Relaxed structures: Na2TiTeO6

Biaxial strain was applied to Na2TiTeO6 in the (0001) plane. Positive strain is tensile. Indices refer to the conventional cell of the ordered crystal (R3). The atoms and the rest of the lattice relaxed, so that the only stress is the imposed one.

Na2TiTeO6 (R3), -0.8% biaxial strain in the (0001) plane, relaxed in HSE06:
{"group": "R3", "cell": {"a": 5.171, "c": 15.922}, "sites": [["Na", "3a", 0, 0, 0.0001], ["Na", "3a", 0, 0, 0.719], ["O", "9b", 0.0155, 0.623, 0.7943], ["O", "9b", 0.0588, 0.3374, 0.2643], ["Te", "3a", 0, 0, 0.2018], ["Ti", "3a", 0, 0, 0.519]]}

Na2TiTeO6 (R3), -0.8% biaxial strain in the (0001) plane, relaxed in PBEsol:
{"group": "R3", "cell": {"a": 5.191, "c": 15.862}, "sites": [["Na", "3a", 0, 0, 0], ["Na", "3a", 0, 0, 0.2811], ["O", "9b", 0.0077, 0.3948, 0.0677], ["O", "9b", 0.0584, 0.7104, 0.5401], ["Te", "3a", 0, 0, 0.7974], ["Ti", "3a", 0, 0, 0.4822]]}

Na2TiTeO6 (R3), -0.8% biaxial strain in the (0001) plane, relaxed in r2SCAN:
{"group": "R3", "cell": {"a": 5.182, "c": 15.772}, "sites": [["Na", "3a", 0, 0, 0.2821], ["Na", "3a", 0, 0, 0.9991], ["O", "9b", 0.0053, 0.3921, 0.0677], ["O", "9b", 0.0579, 0.7083, 0.54], ["Te", "3a", 0, 0, 0.7974], ["Ti", "3a", 0, 0, 0.4822]]}

Na2TiTeO6 (R3), -1.6% biaxial strain in the (0001) plane, relaxed in HSE06:
{"group": "R3", "cell": {"a": 5.13, "c": 15.994}, "sites": [["Na", "3a", 0, 0, 0.282], ["Na", "3a", 0, 0, 0.9988], ["O", "9b", 0.0045, 0.3906, 0.0691], ["O", "9b", 0.0571, 0.7083, 0.5389], ["Te", "3a", 0, 0, 0.7983], ["Ti", "3a", 0, 0, 0.4809]]}

Na2TiTeO6 (R3), -1.6% biaxial strain in the (0001) plane, relaxed in PBEsol:
{"group": "R3", "cell": {"a": 5.149, "c": 15.943}, "sites": [["Na", "3a", 0, 0, 0.0011], ["Na", "3a", 0, 0, 0.7178], ["O", "9b", 0.0147, 0.6251, 0.7934], ["O", "9b", 0.0599, 0.3415, 0.2655], ["Te", "3a", 0, 0, 0.2026], ["Ti", "3a", 0, 0, 0.5179]]}

Na2TiTeO6 (R3), -1.6% biaxial strain in the (0001) plane, relaxed in r2SCAN:
{"group": "R3", "cell": {"a": 5.14, "c": 15.853}, "sites": [["Na", "3a", 0, 0, 0.0021], ["Na", "3a", 0, 0, 0.7169], ["O", "9b", 0.0163, 0.6272, 0.7934], ["O", "9b", 0.0572, 0.339, 0.2655], ["Te", "3a", 0, 0, 0.2025], ["Ti", "3a", 0, 0, 0.5179]]}

Na2TiTeO6 (R3), -2.4% biaxial strain in the (0001) plane, relaxed in HSE06:
{"group": "R3", "cell": {"a": 5.088, "c": 16.07}, "sites": [["Na", "3a", 0, 0, 0.2831], ["Na", "3a", 0, 0, 0.9976], ["O", "9b", 0.005, 0.389, 0.0692], ["O", "9b", 0.0549, 0.7061, 0.5388], ["Te", "3a", 0, 0, 0.7983], ["Ti", "3a", 0, 0, 0.4809]]}

Na2TiTeO6 (R3), -2.4% biaxial strain in the (0001) plane, relaxed in PBEsol:
{"group": "R3", "cell": {"a": 5.107, "c": 16.026}, "sites": [["Na", "3a", 0, 0, 0.2832], ["Na", "3a", 0, 0, 0.9977], ["O", "9b", 0.0086, 0.3915, 0.068], ["O", "9b", 0.0539, 0.7059, 0.5399], ["Te", "3a", 0, 0, 0.7975], ["Ti", "3a", 0, 0, 0.482]]}

Na2TiTeO6 (R3), -2.4% biaxial strain in the (0001) plane, relaxed in r2SCAN:
{"group": "R3", "cell": {"a": 5.099, "c": 15.938}, "sites": [["Na", "3a", 0, 0, 0.0032], ["Na", "3a", 0, 0, 0.7158], ["O", "9b", 0.0162, 0.6294, 0.7935], ["O", "9b", 0.0555, 0.3395, 0.2653], ["Te", "3a", 0, 0, 0.2025], ["Ti", "3a", 0, 0, 0.5179]]}

Na2TiTeO6 (R3), -2.4% biaxial strain in the (0001) plane, other dimensions held, relaxed in HSE06:
{"group": "R3", "cell": {"a": 5.088, "c": 15.853}, "sites": [["Na", "3a", 0, 0, 0.2832], ["Na", "3a", 0, 0, 0.9976], ["O", "9b", 0.0053, 0.3892, 0.0684], ["O", "9b", 0.055, 0.7059, 0.5396], ["Te", "3a", 0, 0, 0.7979], ["Ti", "3a", 0, 0, 0.4814]]}

Na2TiTeO6 (R3), -2.4% biaxial strain in the (0001) plane, other dimensions held, relaxed in PBEsol:
{"group": "R3", "cell": {"a": 5.107, "c": 15.782}, "sites": [["Na", "3a", 0, 0, 0.2831], ["Na", "3a", 0, 0, 0.9977], ["O", "9b", 0.009, 0.3918, 0.0671], ["O", "9b", 0.0541, 0.7057, 0.5407], ["Te", "3a", 0, 0, 0.7971], ["Ti", "3a", 0, 0, 0.4826]]}

Na2TiTeO6 (R3), -2.4% biaxial strain in the (0001) plane, other dimensions held, relaxed in r2SCAN:
{"group": "R3", "cell": {"a": 5.099, "c": 15.692}, "sites": [["Na", "3a", 0, 0, 0.0031], ["Na", "3a", 0, 0, 0.716], ["O", "9b", 0.0166, 0.6297, 0.7927], ["O", "9b", 0.0558, 0.3398, 0.2662], ["Te", "3a", 0, 0, 0.2029], ["Ti", "3a", 0, 0, 0.5173]]}
